Relaxed structures: IrCo2

A uniaxial stress strained IrCo2 along [1-100]. Positive strain is tensile. The atoms and the rest of the lattice relaxed, so that the only stress is the imposed one.

IrCo2 (P3m1), -1% uniaxial strain along [1-100], spin-polarized, relaxed in PBE (VASP):
{"group": "Cm", "cell": {"a": 4.533, "b": 2.653, "c": 12.315, "beta": 90.01}, "sites": [["Co", "2a", 0.0021, 0, 0.0012], ["Co", "2a", 0.1653, 0.5, 0.843], ["Co", "2a", 0.1658, 0.5, 0.4989], ["Co", "2a", 0.166, 0.5, 0.1581], ["Ir", "2a", 0.0001, 0, 0.6699], ["Ir", "2a", 0.0007, 0, 0.3288]]}

IrCo2 (P3m1), -0.5% uniaxial strain along [1-100], spin-polarized, relaxed in PBE (VASP):
{"group": "Cm", "cell": {"a": 4.556, "b": 2.648, "c": 12.303, "beta": 90.0}, "sites": [["Co", "2a", 0.001, 0, 0.0012], ["Co", "2a", 0.166, 0.5, 0.843], ["Co", "2a", 0.1662, 0.5, 0.4989], ["Co", "2a", 0.1663, 0.5, 0.1582], ["Ir", "2a", 0, 0, 0.6699], ["Ir", "2a", 0.0004, 0, 0.3288]]}

IrCo2 (P3m1), +0.5% uniaxial strain along [1-100], spin-polarized, relaxed in PBE (VASP):
{"group": "Cm", "cell": {"a": 4.602, "b": 2.639, "c": 12.278, "beta": 90.0}, "sites": [["Co", "2a", 0.167, 0.5, 0.8418], ["Co", "2a", 0.1671, 0.5, 0.5011], ["Co", "2a", 0.1673, 0.5, 0.157], ["Co", "2a", 0.499, 0.5, 0.9988], ["Ir", "2a", 0.4996, 0.5, 0.6712], ["Ir", "2a", 0.5, 0.5, 0.3301]]}

IrCo2 (P3m1), +1% uniaxial strain along [1-100], spin-polarized, relaxed in PBE (VASP):
{"group": "Cm", "cell": {"a": 4.625, "b": 2.635, "c": 12.265, "beta": 90.01}, "sites": [["Co", "2a", 0.1673, 0.5, 0.8418], ["Co", "2a", 0.1675, 0.5, 0.5011], ["Co", "2a", 0.1679, 0.5, 0.157], ["Co", "2a", 0.498, 0.5, 0.9988], ["Ir", "2a", 0.4993, 0.5, 0.6712], ["Ir", "2a", 0.5, 0.5, 0.3301]]}

IrCo2 (P3m1), +1% uniaxial strain along [1-100], other dimensions held, spin-polarized, relaxed in PBE (VASP):
{"group": "Cm", "cell": {"a": 4.625, "b": 2.644, "c": 12.291, "beta": 90.0}, "sites": [["Co", "2a", 0.1671, 0.5, 0.1583], ["Co", "2a", 0.1673, 0.5, 0.4989], ["Co", "2a", 0.1676, 0.5, 0.8429], ["Co", "2a", 0.4984, 0.5, 0.0012], ["Ir", "2a", 0, 0, 0.6699], ["Ir", "2a", 0.4995, 0.5, 0.3289]]}
